Relaxed structures: Rb2Se

In Rb2Se, every Rb atom was replaced by Na or K. Each began in the structure of Rb2Se, and the atoms and the lattice relaxed within its symmetry.

Rb2Se (Fm-3m), relaxed in WC (SIESTA):
{"group": "Fm-3m", "cell": {"a": 7.883}, "sites": [["Rb", "8c", 0.25, 0.25, 0.25], ["Se", "4a", 0, 0, 0]]}

Na2Se (Fm-3m), relaxed in r2SCAN+D4 (VASP):
{"group": "Fm-3m", "cell": {"a": 6.762}, "sites": [["Na", "8c", 0.25, 0.25, 0.25], ["Se", "4a", 0, 0, 0]]}

Na2Se (Fm-3m), relaxed in WC (SIESTA):
{"group": "Fm-3m", "cell": {"a": 6.796}, "sites": [["Na", "8c", 0.25, 0.25, 0.25], ["Se", "4a", 0, 0, 0]]}

K2Se (Fm-3m), relaxed in r2SCAN+D4 (VASP):
{"group": "Fm-3m", "cell": {"a": 7.66}, "sites": [["K", "8c", 0.25, 0.25, 0.25], ["Se", "4a", 0, 0, 0]]}

K2Se (Fm-3m), relaxed in WC (SIESTA):
{"group": "Fm-3m", "cell": {"a": 7.58}, "sites": [["K", "8c", 0.25, 0.25, 0.25], ["Se", "4a", 0, 0, 0]]}

K2Se (Fm-3m), held on the lattice of Rb2Se, relaxed in r2SCAN (VASP):
{"group": "Fm-3m", "cell": {"a": 8.052}, "sites": [["K", "8c", 0.25, 0.25, 0.25], ["Se", "4a", 0, 0, 0]]}

K2Se (Fm-3m), held on the lattice of Rb2Se, relaxed in PBEsol (Quantum ESPRESSO):
{"group": "Fm-3m", "cell": {"a": 7.949}, "sites": [["K", "8c", 0.25, 0.25, 0.25], ["Se", "4a", 0, 0, 0]]}

K2Se (Fm-3m), held on the lattice of Rb2Se, relaxed in r2SCAN+D4 (VASP):
{"group": "Fm-3m", "cell": {"a": 8.027}, "sites": [["K", "8c", 0.25, 0.25, 0.25], ["Se", "4a", 0, 0, 0]]}

K2Se (Fm-3m), held on the lattice of Rb2Se, relaxed in WC (SIESTA):
{"group": "Fm-3m", "cell": {"a": 7.883}, "sites": [["K", "8c", 0.25, 0.25, 0.25], ["Se", "4a", 0, 0, 0]]}
